Relaxed structures: Nb3Mo3AgAl

One point defect at a time was put into Nb3Mo3AgAl: Nb-on-Mo antisite; Nb-on-Ag antisite. The perfect cell has 32 atoms. Its lattice was held, and the atoms relaxed.

A neutral Nb-on-Mo antisite in Nb3Mo3AgAl (R3), 32-atom cell, relaxed in r2SCAN:
32
Lattice="0 0 -8.7965 0 8.3305 2.9322 7.2144 4.1653 -2.9322" pbc="T T T"
Nb 6.29 5.758 -9.54
Al 7.21 12.486 -8.788
Mo 1.818 2.03 -8.04
Mo 4.457 3.647 -8.05
Mo 5.434 8.289 -8.038
Nb 2.695 4.645 -6.616
Nb 5.434 6.265 -6.608
Nb 2.683 7.819 -6.608
Nb 6.291 10.891 -6.612
Al 3.609 2.087 -5.881
Al 7.207 8.339 -5.867
Mo 0.938 2.66 -5.119
Mo 5.425 4.115 -5.098
Mo 0.846 5.73 -5.106
Mo 4.54 8.907 -5.125
Ag -0.001 0 -4.412
Ag 3.606 6.253 -4.398
Nb 2.68 3.697 -3.696
Nb 6.266 6.741 -3.653
Nb 1.844 8.335 -3.677
Nb 6.287 9.938 -3.681
Nb 0.857 1.549 -2.197
Mo 4.543 4.714 -2.172
Mo 1.813 6.198 -2.185
Mo 4.461 7.821 -2.189
Ag 3.598 2.081 -1.479
Ag 7.212 8.332 -1.472
Nb 2.726 8.79 -0.768
Nb 1.851 4.19 -0.73
Nb 5.456 10.422 -0.742
Al 3.619 6.241 -0.011
Mo 0.949 6.798 0.749

A neutral Nb-on-Mo antisite in Nb3Mo3AgAl (R3), 32-atom cell, relaxed in PBEsol:
32
Lattice="0 0 -8.7385 0 8.2694 2.9128 7.1615 4.1347 -2.9128" pbc="T T T"
Nb 6.248 5.713 -9.476
Al 7.157 12.394 -8.732
Mo 1.806 2.025 -7.987
Mo 4.429 3.617 -7.999
Mo 5.394 8.235 -7.989
Ag 7.16 4.134 -7.292
Nb 2.675 4.616 -6.569
Nb 5.391 6.213 -6.565
Nb 2.668 7.763 -6.562
Nb 6.247 10.817 -6.568
Al 3.583 2.071 -5.841
Al 7.156 8.279 -5.831
Mo 0.926 2.636 -5.09
Mo 5.383 4.092 -5.07
Mo 0.846 5.685 -5.077
Mo 4.503 8.835 -5.092
Ag 3.581 6.206 -4.366
Nb 2.665 3.665 -3.668
Nb 1.826 8.271 -3.652
Nb 6.245 9.863 -3.657
Nb 6.225 6.696 -3.632
Nb 0.855 1.536 -2.181
Mo 4.504 4.677 -2.161
Mo 1.8 6.161 -2.172
Mo 4.435 7.76 -2.174
Ag 3.574 2.065 -1.465
Ag 7.159 8.271 -1.461
Nb 2.7 8.735 -0.761
Nb 1.833 4.155 -0.725
Nb 5.409 10.341 -0.736
Al 3.59 6.197 -0.011
Mo 0.934 6.743 0.744

A neutral Nb-on-Ag antisite in Nb3Mo3AgAl (R3), 32-atom cell, relaxed in r2SCAN:
{"group": "R3", "cell": {"a": 14.429, "c": 8.796}, "sites": [["Ag", "9b", 0.0002, 0.4998, 0.5], ["Al", "3a", 0, 0, 0.9976], ["Al", "9b", 0.1667, 0.833, 0.332], ["Mo", "9b", 0.044, 0.2071, 0.0868], ["Mo", "9b", 0.0464, 0.7094, 0.0829], ["Mo", "9b", 0.1258, 0.0024, 0.7501], ["Mo", "9b", 0.1661, 0.4593, 0.0849], ["Nb", "3a", 0, 0, 0.502], ["Nb", "9b", 0.0007, 0.3718, 0.247], ["Nb", "9b", 0.0413, 0.8315, 0.5849], ["Nb", "9b", 0.1281, 0.127, 0.249], ["Nb", "9b", 0.1675, 0.7057, 0.5826]]}

A neutral Nb-on-Ag antisite in Nb3Mo3AgAl (R3), 32-atom cell, relaxed in PBEsol:
{"group": "R3", "cell": {"a": 14.323, "c": 8.738}, "sites": [["Ag", "9b", 0.1666, 0.3336, 0.8329], ["Al", "3a", 0, 0, 0.0027], ["Al", "9b", 0.0004, 0.5004, 0.0014], ["Mo", "9b", 0.002, 0.1256, 0.2503], ["Mo", "9b", 0.0032, 0.6239, 0.2502], ["Mo", "9b", 0.0404, 0.2075, 0.5822], ["Mo", "9b", 0.1697, 0.4593, 0.58], ["Nb", "3a", 0, 0, 0.4983], ["Nb", "9b", 0.0012, 0.8733, 0.7511], ["Nb", "9b", 0.0387, 0.3338, 0.0857], ["Nb", "9b", 0.0393, 0.8339, 0.0839], ["Nb", "9b", 0.1654, 0.7082, 0.0819]]}
